Relaxed structures: InGaAl2O6

Shear strain was applied to InGaAl2O6 between [001] and [010]. The strain is the decrease of the right angle between them, in hundredths of a radian. Indices refer to the conventional cell of the ordered crystal (Cm). Only the atoms relaxed in the strained cells.

InGaAl2O6 (Cm), relaxed in PBEsol:
{"group": "Cm", "cell": {"a": 12.253, "b": 3.047, "c": 5.914, "beta": 103.13}, "sites": [["Al", "2a", 0.3389, 0, 0.6805], ["Al", "2a", 0.4057, 0.5, 0.1987], ["Ga", "2a", 0.1615, 0.5, 0.3293], ["In", "2a", 0.0909, 0, 0.8117], ["O", "2a", 0.1759, 0, 0.1392], ["O", "2a", 0.1819, 0, 0.5629], ["O", "2a", 0.3313, 0.5, 0.4367], ["O", "2a", 0.3369, 0.5, 0.8897], ["O", "2a", 0.4873, 0, 0.7143], ["O", "2a", 0.4899, 0, 0.2371]]}

InGaAl2O6 (Cm), +0.75% shear strain between [001] and [010], relaxed in PBEsol:
10
Lattice="0.0114 3.0475 0 5.9156 0.0222 -0.0007 -1.4014 -1.529 -5.9648" pbc="T T T"
O 0.036 -0.002 -5.843
O 2.869 0.012 -5.814
Al 0.049 1.521 -4.839
Al 3.08 0.016 -4.043
O 1.664 1.527 -3.953
O 4.329 1.539 -4.017
O 2.821 0.007 -2.17
O 0.332 0.009 -2.099
Ga 1.502 1.53 -1.927
In 4.546 0.015 -1.087

InGaAl2O6 (Cm), +1.5% shear strain between [001] and [010], relaxed in PBEsol:
10
Lattice="0.0229 3.0475 0 5.9156 0.0444 -0.0007 -1.4071 -1.5342 -5.9648" pbc="T T T"
O 0.036 -0.004 -5.844
O 2.871 0.023 -5.814
Al 0.055 1.519 -4.839
Al 3.08 0.032 -4.043
O 1.669 1.531 -3.953
O 4.335 1.555 -4.017
O 2.82 0.013 -2.17
O 0.331 0.018 -2.098
Ga 1.506 1.536 -1.927
In 4.545 0.031 -1.087

InGaAl2O6 (Cm), +2.25% shear strain between [001] and [010], relaxed in PBEsol:
10
Lattice="0.0343 3.0475 0 5.9156 0.0666 -0.0007 -1.4129 -1.5395 -5.9648" pbc="T T T"
O 0.036 -0.007 -5.844
O 2.866 0.035 -5.813
Al 0.061 1.516 -4.84
Al 3.082 0.048 -4.043
O 1.674 1.535 -3.952
O 4.34 1.57 -4.019
O 2.822 0.02 -2.17
O 0.332 0.027 -2.097
Ga 1.513 1.543 -1.928
In 4.547 0.047 -1.085
